Relaxed structures: LaTiO3

In LaTiO3, one O atom in 24 (4-fold site) was replaced by P, Cl or Se. All runs used one cell of 40 atoms, in which the atoms and the lattice relaxed.

P substituting for O (4-fold site) in LaTiO3 (Pnma), 1 in 24, relaxed in r2SCAN:
40
Lattice="-5.5679 0 -5.5583 5.5677 0 -5.5582 -0.0001 -8.1776 -5.5582" pbc="T T T"
O -1.143 -8.172 -15.06
La -0.175 -6.112 -13.89
O 1.168 -7.965 -12.753
O 1.15 -4.449 -12.726
O 3.963 -7.987 -12.297
O -1.574 -7.718 -12.299
O -1.605 -4.279 -12.297
O -0.176 -2.044 -11.277
La -2.964 -6.117 -11.153
La 2.604 -6.149 -11.153
Ti 0.02 -8.15 -11.148
Ti 5.551 -8.14 -11.092
Ti -0.017 -4.127 -11.092
O 0.078 -6.134 -10.815
O 1.608 -3.826 -9.963
O -1.143 -4.095 -9.502
O -2.749 -6.27 -8.669
O 2.819 -5.997 -8.669
La 0.136 -2.044 -8.471
Ti 2.775 -7.98 -8.371
Ti -2.792 -4.286 -8.371
La -0.175 -6.154 -8.332
Ti 2.77 -4.054 -8.332
Ti 2.77 -0.035 -8.332
P -2.727 -2.044 -8.063
O 2.741 -2.044 -8.055
O 1.15 -7.817 -7.167
O 1.169 -4.301 -7.194
O -1.574 -4.548 -6.741
O 0.031 -2.044 -5.884
Ti 0.02 -4.117 -5.59
La 2.762 -2.044 -5.486
O 0.078 -6.133 -5.256
La -2.478 -2.044 -5.312
O 1.639 -4.041 -4.457
O 1.639 -0.048 -4.457
O -3.959 -0.263 -4.405
O -1.142 -3.813 -3.951
O -1.142 -0.276 -3.951
La 0.022 -2.044 -2.579

P substituting for O (4-fold site) in LaTiO3 (Pnma), 1 in 24, relaxed in PBEsol:
40
Lattice="-5.531 0 -5.5121 5.5327 0 -5.5139 0.0009 -8.1181 -5.513" pbc="T T T"
O -1.124 -8.109 -14.923
La -0.183 -6.066 -13.775
O 1.155 -7.906 -12.659
O 1.134 -4.399 -12.631
O 3.93 -7.928 -12.188
O -1.572 -7.674 -12.189
O -1.602 -4.249 -12.187
O -0.183 -2.03 -11.17
Ti 0.021 -8.094 -11.06
La -2.954 -6.073 -11.062
La 2.578 -6.104 -11.063
Ti 5.516 -8.083 -11.002
Ti -0.016 -4.094 -11.001
O 0.079 -6.091 -10.732
O 1.609 -3.798 -9.893
O -1.125 -4.068 -9.41
O -2.728 -6.224 -8.595
O 2.804 -5.953 -8.596
La 0.144 -2.03 -8.413
Ti 2.757 -7.917 -8.303
La -0.184 -6.111 -8.262
Ti -2.775 -4.26 -8.302
Ti 2.755 -4.019 -8.266
Ti 2.755 -0.04 -8.266
P -2.693 -2.03 -8.002
O 2.725 -2.03 -7.994
O 1.133 -7.778 -7.118
O 1.154 -4.271 -7.146
O -1.573 -4.503 -6.676
O 0.035 -2.03 -5.841
Ti 0.02 -4.083 -5.547
La 2.745 -2.03 -5.445
La -2.444 -2.03 -5.269
O 0.078 -6.086 -5.219
O 1.639 -4.01 -4.428
O -3.924 -0.261 -4.379
O 1.639 -0.049 -4.428
O -1.123 -3.783 -3.909
O -1.123 -0.276 -3.909
La 0.038 -2.03 -2.548

Cl substituting for O (4-fold site) in LaTiO3 (Pnma), 1 in 24, relaxed in r2SCAN:
40
Lattice="-5.5999 0 -5.5844 5.6051 0 -5.5896 0.0026 -8.0844 -5.587" pbc="T T T"
Ti 2.798 -8.081 -13.957
La -0.196 -6.066 -13.947
O 1.19 -7.864 -12.801
O 1.181 -4.355 -12.809
O 3.998 -7.857 -12.356
O -1.592 -7.669 -12.386
O -1.605 -4.27 -12.353
O -0.14 -2.021 -11.475
Ti 0.014 -8.062 -11.204
La 2.586 -6.082 -11.241
La -3.016 -6.044 -11.239
Ti -0.001 -4.066 -11.166
O 0.074 -6.064 -10.846
O 1.601 -3.754 -9.99
O -1.18 -3.88 -9.558
O -1.18 -0.162 -9.558
O -2.786 -6.173 -8.725
O 2.817 -5.953 -8.728
Ti 2.786 -7.839 -8.453
Ti -2.817 -4.287 -8.451
La -0.199 -6.061 -8.36
Ti 2.795 -4.046 -8.37
La 0.252 -2.021 -8.431
O 2.809 -2.021 -8.075
Cl -2.702 -2.021 -7.961
O 1.178 -7.771 -7.222
O 1.188 -4.262 -7.214
O -1.595 -4.457 -6.799
O -0.053 -2.021 -5.969
Ti -0.004 -8.061 -5.579
Ti 0.011 -4.064 -5.617
La 2.953 -2.021 -5.581
O 0.072 -6.063 -5.26
La -2.494 -2.021 -5.21
O 1.638 -3.842 -4.449
O -4.004 -0.288 -4.401
O 1.638 -0.2 -4.449
O -1.152 -3.754 -3.963
O -1.152 -0.288 -3.963
La 0.051 -2.021 -2.692

Cl substituting for O (4-fold site) in LaTiO3 (Pnma), 1 in 24, relaxed in PBEsol:
40
Lattice="-5.563 0 -5.5305 5.5713 0 -5.5388 0.0042 -8.0246 -5.5347" pbc="T T T"
La -0.2 -6.021 -13.816
O 1.179 -7.812 -12.689
O 1.169 -4.306 -12.697
O -1.586 -7.618 -12.266
O 3.968 -7.803 -12.233
O -1.599 -4.234 -12.229
O -0.137 -2.006 -11.352
Ti 0.013 -8.005 -11.101
La -3.002 -5.997 -11.132
La 2.565 -6.04 -11.136
Ti 0.004 -4.034 -11.062
O 0.076 -6.02 -10.756
O 1.599 -3.736 -9.904
O -1.165 -3.857 -9.462
O -1.165 -0.156 -9.462
O -2.767 -6.126 -8.635
O 2.801 -5.911 -8.639
Ti 2.767 -7.785 -8.374
Ti -2.801 -4.252 -8.37
La 0.255 -2.006 -8.355
La -0.204 -6.016 -8.281
Ti 2.781 -4.011 -8.294
Ti 2.781 -0.001 -8.294
O 2.794 -2.006 -8.01
Cl -2.661 -2.006 -7.886
O 1.165 -7.731 -7.162
O 1.175 -4.225 -7.155
O -1.59 -4.419 -6.731
O -0.054 -2.006 -5.907
Ti 0.009 -4.032 -5.566
Ti -0.001 -8.003 -5.528
La 2.945 -2.006 -5.53
O 0.072 -6.017 -5.221
La -2.468 -2.006 -5.154
O 1.632 -3.813 -4.415
O -3.973 -0.276 -4.365
O 1.632 -0.199 -4.415
O -1.135 -3.732 -3.917
O -1.135 -0.28 -3.917
La 0.078 -2.006 -2.666

Se substituting for O (4-fold site) in LaTiO3 (Pnma), 1 in 24, relaxed in r2SCAN:
40
Lattice="-5.5804 0 -5.5772 5.5836 0 -5.5804 0.0016 -8.2012 -5.5788" pbc="T T T"
La -0.172 -6.13 -13.937
O 1.183 -7.992 -12.798
O 1.17 -4.466 -12.78
O 3.988 -8.006 -12.351
O -1.57 -7.72 -12.372
O -1.594 -4.296 -12.35
O -0.232 -2.05 -11.311
Ti 0.027 -8.16 -11.198
La 2.604 -6.168 -11.228
La -2.978 -6.134 -11.226
Ti 5.569 -8.153 -11.127
Ti -0.013 -4.148 -11.125
O 0.083 -6.15 -10.858
O 1.605 -3.807 -9.991
O -1.159 -4.096 -9.535
O -1.159 -0.004 -9.535
O -2.775 -6.303 -8.701
O 2.807 -5.999 -8.703
La 0.202 -2.05 -8.501
Ti 2.779 -7.913 -8.443
La -0.173 -6.171 -8.358
Ti -2.803 -4.389 -8.441
Ti 2.781 -4.082 -8.364
Ti 2.781 -0.019 -8.364
O 2.781 -2.05 -8.07
Se -2.736 -2.05 -8.018
O 1.168 -7.835 -7.201
O 1.181 -4.31 -7.22
O -1.571 -4.581 -6.793
O 0.041 -2.05 -5.935
Ti 0.026 -4.142 -5.619
La 2.762 -2.05 -5.533
O 0.081 -6.152 -5.279
La -2.432 -2.05 -5.223
O 1.655 -4.042 -4.477
O 1.655 -0.058 -4.477
O -3.979 -0.294 -4.411
O -1.133 -3.817 -3.964
O -1.133 -0.284 -3.964
La -0.058 -2.05 -2.53

Se substituting for O (4-fold site) in LaTiO3 (Pnma), 1 in 24, relaxed in PBEsol:
40
Lattice="-5.5398 0 -5.5282 5.5456 0 -5.534 0.0029 -8.1428 -5.5311" pbc="T T T"
O -1.137 -8.139 -14.973
La -0.175 -6.086 -13.817
O 1.171 -7.941 -12.699
O 1.154 -4.411 -12.679
O -1.565 -7.674 -12.26
O 3.954 -7.954 -12.238
O -1.588 -4.26 -12.235
O -0.236 -2.036 -11.189
Ti 0.027 -8.105 -11.105
La -2.962 -6.089 -11.128
La 2.581 -6.125 -11.131
Ti 5.534 -8.099 -11.034
Ti -0.009 -4.116 -11.031
O 0.085 -6.107 -10.777
O 1.605 -3.785 -9.915
O -1.14 -4.075 -9.442
O -2.756 -6.259 -8.618
O 2.787 -5.955 -8.621
Ti 2.756 -7.857 -8.369
Ti -2.787 -4.357 -8.367
La 0.206 -2.036 -8.439
La -0.178 -6.128 -8.286
Ti 2.767 -4.046 -8.295
Ti 2.767 -0.025 -8.295
Se -2.699 -2.036 -7.956
O 2.768 -2.036 -8.011
O 1.168 -4.274 -7.168
O 1.151 -7.804 -7.147
O -1.568 -4.54 -6.728
O 0.044 -2.036 -5.882
Ti 0.024 -4.109 -5.574
La 2.741 -2.036 -5.487
O 0.082 -6.107 -5.246
La -2.402 -2.036 -5.176
O 1.652 -4.016 -4.447
O -3.94 -0.287 -4.381
O 1.652 -0.055 -4.447
O -1.113 -3.794 -3.922
O -1.113 -0.277 -3.922
La -0.044 -2.036 -2.497
